Tetragonal YRh4Ge2 from first principles

The starting structure is a calculated one from the Alexandria database (agm003455996).

Method
Structure relaxed by r2SCAN in our DFT code. Also run on that structure: the hybrid HSE06 (our DFT code). Relaxed separately: PBEsol (our DFT code) and the machine-learned potential PET-OMAD-S.

Computing times, on virtual CPUs of a shared AMD EPYC server
Method | k-points | One run
r2SCAN (our DFT code) | 5×5×9 | 78 s on 1 CPU
r2SCAN (VASP) | 5×5×9 | not given
PBEsol (our DFT code) | 5×5×9 | 45 s on 1 CPU
r2SCAN+SOC (our DFT code) | 5×5×9 | 91 s on 2 CPUs
HSE06 (our DFT code) | 5×5×9 | 95 s on 12 CPUs
HISS (our DFT code) | 5×5×9 | 48 s on 12 CPUs
PET-OMAD-S | n/a | under 1 s on 1 CPU
PBEsol+DMFT (w2dynamics) | 10×4×4 | not given
One run is the wall time to compute the 14-atom cell from scratch, at fixed geometry with those k-points, plus any analysis of its bands, orbitals and charges, which differs between methods. DMFT's k-points and times are for primitive cells, which can have fewer atoms, and one run covers its bands and all the iterations of its loop.

HSE06 tends to make a metal's bands too wide and its moments too large, so a GGA is often nearer to measurement. The density of states is a broadened average over interpolated bands, and can be 20% or more from the value at the Fermi level itself.

Structure
{"space_group": "P42/mnm (No. 136)", "abc_angstrom": [7.661, 7.661, 3.845], "angles": [90, 90, 90], "sites": [["Ge", "4f", 0.2727, 0.2727, 0], ["Y", "2a", 0, 0, 0], ["Rh", "8i", 0.1631, 0.5756, 0]]}

Properties
Property | r2SCAN | HSE06 | PBEsol | PET-OMAD-S
Formation energy (eV/atom) | −0.749 | n/a | −0.728 | −0.730
Volume per atom (Å³) | 16.12 | n/a | 15.85 | 15.79
Bulk modulus (GPa) | n/a | n/a | 193 | 177
Density of states within 0.4 eV of E_F (states/eV per atom) | 0.63 | 0.45 | 0.68 | n/a
Shear modulus (GPa) | n/a | n/a | 65 | 58
Highest phonon at Γ (cm⁻¹) | n/a | n/a | 281 | 281

It has no band gap in r2SCAN, and the states at the Fermi level are mainly Rh d. It has none in HSE06 or HISS either. Dynamical mean-field theory (PBEsol+DMFT in w2dynamics; U = 4.5 eV and J = 0.67 eV on Rh d) describes the paramagnet at 600 K. Such results depend on U and J. The paramagnet is a Fermi liquid. It has a mass enhancement of 1.1 and no large unscreened d moment.

Experiment
A sample of this composition has been made, with a cell that fits Pnma (Voßwinkel et al., 2015).

Stability
At 0 K, PBEsol finds no imaginary vibration at the zone centre.